Relaxed structures: Sn2GeSi5

One point defect at a time was put into Sn2GeSi5: Si-on-Sn antisite (site 2 of 4); Sn vacancy (site 3 of 4). The perfect cell has 48 atoms. Its lattice was held, and the atoms relaxed.

Sn2GeSi5 (Cm), relaxed in PBEsol:
{"group": "Cm", "cell": {"a": 7.032, "b": 4.06, "c": 26.674, "beta": 95.04}, "sites": [["Ge", "2a", 0.0625, 0.5, 0.6876], ["Ge", "2a", 0.4701, 0, 0.4106], ["Si", "2a", 0.0623, 0, 0.1868], ["Si", "2a", 0.0916, 0, 0.2749], ["Si", "2a", 0.0928, 0.5, 0.7782], ["Si", "2a", 0.1907, 0, 0.5722], ["Si", "2a", 0.22, 0, 0.66], ["Si", "2a", 0.2201, 0.5, 0.1605], ["Si", "2a", 0.3128, 0.5, 0.4385], ["Si", "2a", 0.3129, 0, 0.9386], ["Si", "2a", 0.3421, 0, 0.0261], ["Si", "2a", 0.4348, 0.5, 0.8041], ["Sn", "2a", 0.1877, 0.5, 0.0628], ["Sn", "2a", 0.3453, 0.5, 0.536], ["Sn", "2a", 0.4371, 0, 0.3111], ["Sn", "2a", 0.4673, 0.5, 0.9019]]}

A neutral Si-on-Sn antisite (site 2 of 4) in Sn2GeSi5 (Cm), 48-atom cell, relaxed in PBEsol:
48
Lattice="6.0896 -3.5158 0 -6.0896 -3.5158 0 2.0299 -1.1719 -26.5705" pbc="T T T"
Si 0 -7.027 -24.926
Si -2.029 -3.517 -24.926
Si 2.026 -3.518 -24.926
Sn -0.001 -4.687 -23.922
Sn 4.06 -4.687 -23.942
Sn 2.03 -1.173 -23.942
Si -0.001 -4.687 -21.311
Si 4.06 -4.687 -21.336
Si 2.029 -1.172 -21.336
Si 2.038 -5.864 -20.628
Si 0 -2.334 -20.627
Si 4.051 -2.349 -20.627
Ge 2.042 -5.867 -18.21
Ge 4.047 -2.351 -18.209
Ge 0 -2.329 -18.209
Si 0 -7.004 -17.462
Si -2.006 -3.529 -17.462
Si 2.006 -3.529 -17.462
Si 0 -6.879 -15.115
Si -1.898 -3.592 -15.115
Si 1.898 -3.592 -15.115
Si 0.001 -4.688 -14.26
Sn 4.06 -4.688 -14.259
Sn 2.03 -1.172 -14.259
Si 0.001 -4.688 -11.848
Si 4.06 -4.688 -11.682
Si 2.03 -1.172 -11.682
Ge -2.011 -5.849 -10.981
Ge 2.012 -5.85 -10.981
Ge 0.001 -2.365 -10.981
Sn -2.015 -5.851 -8.327
Sn 2.015 -5.851 -8.327
Sn 0 -2.361 -8.327
Si -2.04 -3.51 -7.351
Si 2.04 -3.51 -7.353
Si 6.09 -3.528 -7.353
Si -2.033 -3.514 -5.002
Si 2.034 -3.514 -5.004
Si 6.09 -3.52 -5.004
Si 0.001 -4.688 -4.296
Si 4.06 -4.687 -4.284
Si 2.03 -1.173 -4.284
Sn 0.001 -4.688 -1.686
Sn 4.059 -4.686 -1.676
Sn 2.028 -1.172 -1.676
Si -2.028 -5.856 -0.689
Si 2.03 -5.86 -0.689
Si -0.002 -2.347 -0.689

A neutral Sn vacancy (site 3 of 4) in Sn2GeSi5 (Cm), 48-atom cell, spin-polarized, relaxed in PBEsol:
47
Lattice="6.0896 -3.5158 0 -6.0896 -3.5158 0 2.0299 -1.1719 -26.5705" pbc="T T T"
Si 2.034 -3.518 -25.068
Si -2.025 -3.517 -25.005
Si 6.093 -3.519 -25.005
Sn 0.016 -4.684 -24.011
Sn 4.052 -4.683 -24.009
Sn 2.035 -1.188 -24.011
Si 0.003 -4.685 -21.382
Si 4.055 -4.685 -21.381
Si 2.029 -1.176 -21.382
Si -2.029 -5.858 -20.656
Si 2.029 -5.861 -20.656
Si -0.002 -2.343 -20.653
Ge -2.032 -5.857 -18.22
Ge 2.026 -5.859 -18.22
Ge -0.005 -2.341 -18.213
Si -0.003 -7.026 -17.437
Si -2.036 -3.516 -17.437
Si 2.03 -3.516 -17.439
Si -0.012 -7.015 -15.08
Si -2.05 -3.514 -15.08
Si 2.024 -3.512 -15.081
Sn -0.01 -4.664 -14.071
Sn 4.065 -4.691 -14.073
Sn 2.004 -1.175 -14.071
Si 4.065 -4.691 -11.45
Si -0.023 -4.637 -11.445
Si 1.974 -1.178 -11.445
Ge 2.008 -5.847 -10.764
Ge 4.038 -2.331 -10.764
Ge -0.029 -2.327 -10.499
Sn 2.038 -5.857 -8.073
Sn 4.061 -2.352 -8.073
Si -1.304 -3.111 -7.531
Si 1.34 -3.118 -7.502
Si 0.012 -0.831 -7.531
Si 6.107 -3.595 -5.19
Si -1.952 -3.491 -5.19
Si 1.987 -3.491 -5.173
Si -4.008 -4.676 -4.453
Si 0.015 -4.739 -4.453
Si 4.044 -4.679 -4.455
Sn -4.023 -4.675 -1.825
Sn 0.007 -4.726 -1.825
Sn 4.042 -4.677 -1.826
Si 0.009 -2.349 -0.851
Si 2.039 -5.864 -0.769
Si 4.068 -2.35 -0.769
